Relaxed structures: NiIn5

Biaxial strain was applied to NiIn5 in the (001) plane. Positive strain is tensile. The atoms and the rest of the lattice relaxed, so that the only stress is the imposed one.

NiIn5 (I4/mcm), relaxed in PBEsol (GPAW):
{"group": "I4/mcm", "cell": {"a": 6.88, "c": 10.895}, "sites": [["In", "4c", 0, 0, 0], ["In", "16l", 0.1546, 0.3454, 0.3563], ["Ni", "4a", 0, 0, 0.25]]}

NiIn5 (I4/mcm), -1.5% biaxial strain in the (001) plane, relaxed in r2SCAN (VASP):
{"group": "I4/mcm", "cell": {"a": 6.916, "c": 11.023}, "sites": [["In", "4c", 0, 0, 0], ["In", "16l", 0.1546, 0.3454, 0.3559], ["Ni", "4a", 0, 0, 0.25]]}

NiIn5 (I4/mcm), -1.5% biaxial strain in the (001) plane, relaxed in PBEsol (GPAW):
{"group": "I4/mcm", "cell": {"a": 6.777, "c": 11.054}, "sites": [["In", "4c", 0, 0, 0], ["In", "16l", 0.155, 0.345, 0.3564], ["Ni", "4a", 0, 0, 0.25]]}

NiIn5 (I4/mcm), -0.75% biaxial strain in the (001) plane, relaxed in r2SCAN (VASP):
{"group": "I4/mcm", "cell": {"a": 6.969, "c": 10.918}, "sites": [["In", "4c", 0, 0, 0], ["In", "16l", 0.1542, 0.3458, 0.3558], ["Ni", "4a", 0, 0, 0.25]]}

NiIn5 (I4/mcm), -0.75% biaxial strain in the (001) plane, relaxed in PBEsol (GPAW):
{"group": "I4/mcm", "cell": {"a": 6.828, "c": 10.981}, "sites": [["In", "4c", 0, 0, 0], ["In", "16l", 0.1548, 0.3452, 0.3564], ["Ni", "4a", 0, 0, 0.25]]}

NiIn5 (I4/mcm), +0.75% biaxial strain in the (001) plane, relaxed in r2SCAN (VASP):
{"group": "I4/mcm", "cell": {"a": 7.074, "c": 10.75}, "sites": [["In", "4c", 0, 0, 0], ["In", "16l", 0.1538, 0.3462, 0.3555], ["Ni", "4a", 0, 0, 0.25]]}

NiIn5 (I4/mcm), +0.75% biaxial strain in the (001) plane, relaxed in PBEsol (GPAW):
{"group": "I4/mcm", "cell": {"a": 6.932, "c": 10.795}, "sites": [["In", "4c", 0, 0, 0], ["In", "16l", 0.1543, 0.3457, 0.3562], ["Ni", "4a", 0, 0, 0.25]]}

NiIn5 (I4/mcm), +1.5% biaxial strain in the (001) plane, relaxed in r2SCAN (VASP):
{"group": "I4/mcm", "cell": {"a": 7.127, "c": 10.693}, "sites": [["In", "4c", 0, 0, 0], ["In", "16l", 0.1537, 0.3463, 0.3554], ["Ni", "4a", 0, 0, 0.25]]}

NiIn5 (I4/mcm), +1.5% biaxial strain in the (001) plane, relaxed in PBEsol (GPAW):
{"group": "I4/mcm", "cell": {"a": 6.983, "c": 10.717}, "sites": [["In", "4c", 0, 0, 0], ["In", "16l", 0.154, 0.346, 0.3561], ["Ni", "4a", 0, 0, 0.25]]}

NiIn5 (I4/mcm), +1.5% biaxial strain in the (001) plane, other dimensions held, relaxed in r2SCAN (VASP):
{"group": "I4/mcm", "cell": {"a": 7.127, "c": 10.824}, "sites": [["In", "4c", 0, 0, 0], ["In", "16l", 0.154, 0.3461, 0.3552], ["Ni", "4a", 0, 0, 0.25]]}

NiIn5 (I4/mcm), +1.5% biaxial strain in the (001) plane, other dimensions held, relaxed in PBEsol (GPAW):
{"group": "I4/mcm", "cell": {"a": 6.983, "c": 10.895}, "sites": [["In", "4c", 0, 0, 0], ["In", "16l", 0.1545, 0.3455, 0.3558], ["Ni", "4a", 0, 0, 0.25]]}
